Relaxed structures: Hg4STe3

In Hg4STe3, one S atom in 4 was replaced by P or I. All runs used one cell of 32 atoms, in which the atoms and the lattice relaxed.

Hg4STe3 (I-42m), relaxed in r2SCAN (VASP):
{"group": "I-42m", "cell": {"a": 6.432, "c": 12.769}, "sites": [["Hg", "8i", 0.2331, 0.2331, 0.6184], ["S", "2b", 0, 0, 0.5], ["Te", "2a", 0, 0, 0], ["Te", "4d", 0, 0.5, 0.25]]}

Hg4STe3 (I-42m), relaxed in PBEsol (VASP):
{"group": "I-42m", "cell": {"a": 6.376, "c": 12.643}, "sites": [["Hg", "8i", 0.233, 0.233, 0.6183], ["S", "2b", 0, 0, 0.5], ["Te", "2a", 0, 0, 0], ["Te", "4d", 0, 0.5, 0.25]]}

Hg4STe3 (I-42m), relaxed in LDA (CP2K):
{"group": "I-42m", "cell": {"a": 6.327, "c": 12.55}, "sites": [["Hg", "8i", 0.2321, 0.2321, 0.6179], ["S", "2b", 0, 0, 0.5], ["Te", "2a", 0, 0, 0], ["Te", "4d", 0, 0.5, 0.25]]}

P substituting for S in Hg4STe3 (I-42m), 1 in 4, relaxed in r2SCAN (VASP):
{"group": "I-4m2", "cell": {"a": 9.024, "c": 25.795}, "sites": [["Hg", "8i", 0, 0.2186, 0.0579], ["Hg", "8i", 0, 0.2385, 0.5577], ["Hg", "8i", 0, 0.262, 0.3072], ["Hg", "8i", 0, 0.2717, 0.8117], ["P", "2a", 0, 0, 0], ["S", "2b", 0, 0, 0.5], ["S", "2c", 0, 0.5, 0.25], ["S", "2d", 0, 0.5, 0.75], ["Te", "4e", 0, 0, 0.2466], ["Te", "4f", 0, 0.5, 0.0035], ["Te", "16j", 0.2462, 0.25, 0.3752]]}

P substituting for S in Hg4STe3 (I-42m), 1 in 4, relaxed in PBEsol (VASP):
{"group": "I-4m2", "cell": {"a": 8.945, "c": 25.546}, "sites": [["Hg", "8i", 0, 0.2201, 0.058], ["Hg", "8i", 0, 0.2379, 0.5578], ["Hg", "8i", 0, 0.2627, 0.3074], ["Hg", "8i", 0, 0.2711, 0.8114], ["P", "2a", 0, 0, 0], ["S", "2b", 0, 0, 0.5], ["S", "2c", 0, 0.5, 0.25], ["S", "2d", 0, 0.5, 0.75], ["Te", "4e", 0, 0, 0.2469], ["Te", "4f", 0, 0.5, 0.0034], ["Te", "16j", 0.2464, 0.2501, 0.3752]]}

P substituting for S in Hg4STe3 (I-42m), 1 in 4, relaxed in LDA (CP2K):
{"group": "I-4m2", "cell": {"a": 8.876, "c": 25.372}, "sites": [["Hg", "8i", 0, 0.2199, 0.058], ["Hg", "8i", 0, 0.2368, 0.5576], ["Hg", "8i", 0, 0.2636, 0.3072], ["Hg", "8i", 0, 0.2721, 0.8111], ["P", "2a", 0, 0, 0], ["S", "2b", 0, 0, 0.5], ["S", "2c", 0, 0.5, 0.25], ["S", "2d", 0, 0.5, 0.75], ["Te", "4e", 0, 0, 0.2468], ["Te", "4f", 0, 0.5, 0.0034], ["Te", "16j", 0.2465, 0.25, 0.3752]]}

I substituting for S in Hg4STe3 (I-42m), 1 in 4, relaxed in r2SCAN (VASP):
{"group": "I-4m2", "cell": {"a": 9.199, "c": 25.913}, "sites": [["Hg", "8i", 0, 0.2294, 0.5579], ["Hg", "8i", 0, 0.2635, 0.3063], ["Hg", "8i", 0, 0.2669, 0.808], ["Hg", "8i", 0, 0.2763, 0.0729], ["I", "2a", 0, 0, 0], ["S", "2b", 0, 0, 0.5], ["S", "2c", 0, 0.5, 0.25], ["S", "2d", 0, 0.5, 0.75], ["Te", "4e", 0, 0, 0.2478], ["Te", "4f", 0, 0.5, 0.5014], ["Te", "16j", 0.2404, 0.248, 0.6276]]}

I substituting for S in Hg4STe3 (I-42m), 1 in 4, relaxed in PBEsol (VASP):
{"group": "I-4m2", "cell": {"a": 9.11, "c": 25.639}, "sites": [["Hg", "8i", 0, 0.2291, 0.5582], ["Hg", "8i", 0, 0.2644, 0.3067], ["Hg", "8i", 0, 0.2666, 0.8078], ["Hg", "8i", 0, 0.2732, 0.0716], ["I", "2a", 0, 0, 0], ["S", "2b", 0, 0, 0.5], ["S", "2c", 0, 0.5, 0.25], ["S", "2d", 0, 0.5, 0.75], ["Te", "4e", 0, 0, 0.2484], ["Te", "4f", 0, 0.5, 0.502], ["Te", "16j", 0.2411, 0.2485, 0.6275]]}

I substituting for S in Hg4STe3 (I-42m), 1 in 4, relaxed in LDA (CP2K):
{"group": "I-4m2", "cell": {"a": 9.045, "c": 25.434}, "sites": [["Hg", "8i", 0, 0.2281, 0.558], ["Hg", "8i", 0, 0.2651, 0.3063], ["Hg", "8i", 0, 0.2678, 0.8077], ["Hg", "8i", 0, 0.2721, 0.0713], ["I", "2a", 0, 0, 0], ["S", "2b", 0, 0, 0.5], ["S", "2c", 0, 0.5, 0.25], ["S", "2d", 0, 0.5, 0.75], ["Te", "4e", 0, 0, 0.2481], ["Te", "4f", 0, 0.5, 0.5022], ["Te", "16j", 0.2408, 0.2482, 0.6276]]}
